Computed properties of BaMg5Au2 (Immm)

The starting structure is a calculated one from the Alexandria database (agm005960060).

We optimised the atoms and lattice with plane-wave r2SCAN in VASP, keeping the symmetry. For comparison we relaxed it with the machine-learned potential MACE-MPA-0.

Computing times, on virtual CPUs of a shared Intel Xeon server
Method | k-points | One run
r2SCAN (VASP) | 9×9×9 | not given
r2SCAN (GPAW) | 9×9×9 | 13 min on 8 CPUs
OFR2 (VASP) | 9×9×9 | not given
MACE-MPA-0 | n/a | under 1 s on 1 CPU
One run is the wall time to compute the 8-atom cell from scratch, at fixed geometry with those k-points, plus any analysis of its bands, orbitals and charges, which differs between methods.

The density of states is a broadened average over interpolated bands, and can be 20% or more from the value at the Fermi level itself.

{"space_group": "Immm (No. 71)", "abc_angstrom": [4.371, 8.238, 10.948], "angles": [90, 90, 90], "sites": [["Mg", "2d", 0, 0.5, 0], ["Mg", "8l", 0, 0.1854, 0.3368], ["Ba", "2a", 0, 0, 0], ["Au", "4j", 0, 0.5, 0.2461]]}

At 0 K, MACE-MPA-0 finds no imaginary vibration in a supercell of 64 atoms.

Method | Formation energy (eV/atom) | Volume per atom (Å³) | Bulk modulus (GPa) | Density of states at E_F (states/eV per atom)
r2SCAN | −0.466 | 24.64 | n/a | 0.54
MACE-MPA-0 | −0.441 | 25.27 | 36 | n/a

It has no band gap in r2SCAN.